CuNbSe3 (R-3)

CuNbSe3 was derived from CuNbO3 (R-3) by replacing O by Se.

The geometry is from r2SCAN (VASP, 520 eV cutoff) under symmetry constraints. Values from PBEsol (GPAW) and the machine-learned potential MACE-MPA-0 follow a separate relaxation.

Computing times, on virtual CPUs of a shared Intel Xeon server
Method | k-points | One run
r2SCAN (VASP) | 6×6×6 | not given
PBEsol (GPAW) | 6×6×6 | 2.5 min on 8 CPUs
MS2 (GPAW) | 6×6×6 | 7.7 min on 8 CPUs
MACE-MPA-0 | n/a | under 1 s on 1 CPU
PBEsol+DMFT (w2dynamics) | 6×6×6 | not given
One run is the wall time to compute the 10-atom cell from scratch, at fixed geometry with those k-points, plus any analysis of its bands, orbitals and charges, which differs between methods. DMFT's k-points and times are for primitive cells, which can have fewer atoms, and one run covers its bands and all the iterations of its loop.

Optical values are for the mean permittivity over polarisations, from direct transitions, broadened by 0.1 eV or more, and lack excitons, local fields and phonons. They have a k-mesh of their own (10×10×10), which can leave them a few per cent off. Free electrons have Gaussian fillings of 0.2 eV here, and an assumed damping of 0.1 eV. In tests on known metals, the reflectance of orange or red light was typically 5 points off, but up to 30 in coloured ones such as copper and gold. In tests on known crystals, the index and extinction at 193 nm were typically 0.1 off, and at times 0.6. The density of states is a broadened average over interpolated bands, and can be 20% or more from the value at the Fermi level itself.

The crystal is trigonal (R-3). Its primitive cell in POSCAR format:
CuNbSe3
1.0
3.1909 1.8423 5.887
-3.1909 1.8423 5.887
0 -3.6846 5.887
Se Cu Nb
6 2 2
Direct
0.4212 0.7472 0.085
0.5788 0.2528 0.915
0.7472 0.085 0.4212
0.2528 0.915 0.5788
0.085 0.4212 0.7472
0.915 0.5788 0.2528
0.8425 0.8425 0.8425
0.1575 0.1575 0.1575
0.6739 0.6739 0.6739
0.3261 0.3261 0.3261

At 0 K, MACE-MPA-0 finds it unstable against strain.

Property | Method and value
Formation energy (eV/atom) | r2SCAN gives −0.583, PBEsol gives −0.485, MACE-MPA-0 gives −0.460
Volume per atom (Å³) | r2SCAN gives 20.76, PBEsol gives 19.70, MACE-MPA-0 gives 20.44
Reflectance at 589 nm (%) | r2SCAN gives 43.1, PBEsol gives 46.0
Refractive index at 589 nm | r2SCAN gives 2.70, PBEsol gives 2.31
Extinction coefficient at 193 nm | r2SCAN gives 1.64, PBEsol gives 1.80
Density of states at E_F (states/eV per atom) | r2SCAN gives 0.28, PBEsol gives 0.41

It has no band gap in r2SCAN, and the states at the Fermi level are mainly Se p, Nb d and Cu d. Dynamical mean-field theory (PBEsol+DMFT in w2dynamics; U = 3.1 eV and J = 0.48 eV on Nb d; a static U of 3 eV on Se p) describes the paramagnet at 600 K. Such results depend on U and J, and some true Mott insulators stay metals. The paramagnet is a Fermi liquid. It has a mass enhancement of 1.0 and no large unscreened d moment.